MgZnCdHgS4 (Pm)

MgZnCdHgS4 was modelled from MgHgS2 (Cm) by replacing 50% of the Hg by Cd in an ordered pattern, then making a 2 + 2 superlattice of Mg and Zn (100) planes (on the ordered crystal's own axes).

Structure relaxed by HSE06 in the program VASP. Relaxed separately: r2SCAN (VASP) and the machine-learned potential PET-OMat-S.

Computing times, on virtual CPUs of a shared Intel Xeon server
Method | k-points | One run
HSE06 (VASP) | 5×3×2 | not given
r2SCAN (VASP) | 7×4×2 | not given
TASK (GPAW) | 7×4×2 | 8.8 min on 8 CPUs
B3LYP (VASP) | 4×2×1 | not given
PET-OMat-S | n/a | under 1 s on 1 CPU
One run is the wall time to compute the 16-atom cell from scratch, at fixed geometry with those k-points, plus any analysis of its bands, orbitals and charges, which differs between methods. Semilocal runs correct the energies, forces and stresses of HSE06 (VASP) for a coarse k-mesh, and a single run's time leaves them out.

Spin-orbit coupling is left out of the properties listed below, though the crystal holds Hg. The formation energy's elemental references include the S8 molecule. The HSE06 k-mesh is coarse, which can put its gap about 0.05 eV off.

Property | HSE06 | r2SCAN | PET-OMat-S
Band gap (eV) | 2.16 | 1.55 | n/a
Formation energy (eV/atom) | −0.851 | −0.895 | −0.741
Volume per atom (Å³) | 23.39 | 23.24 | 23.93
Bulk modulus (GPa) | n/a | n/a | 56

In HSE06 the gap is direct in this ordered cell; the valence edge is mainly S p; the conduction edge is mainly S s and Hg s.

At 0 K, PET-OMat-S finds no imaginary vibration in a supercell of 32 atoms.

The crystal is monoclinic (Pm). Its primitive cell in extended XYZ format, in Å:
16
Lattice="0 -4.0403 0 -7.0129 0 -0.0337 2.3649 0 -13.1993" pbc="T T T"
Zn 2.317 0 -13.16
Zn 0.04 0 -9.898
Mg 1.157 -2.02 -6.631
Mg -1.159 -2.02 -3.216
S 0.13 0 -12.247
S -1.071 -2.02 -5.653
S -2.196 0 -9.134
S -3.468 -2.02 -2.472
S -3.621 -2.02 -12.508
S -4.727 0 -5.898
S 1.041 -2.02 -9.085
S -0.111 0 -2.324
Cd -1.145 -2.02 -13.132
Cd -2.283 0 -6.588
Hg -3.551 -2.02 -9.948
Hg -4.764 0 -3.331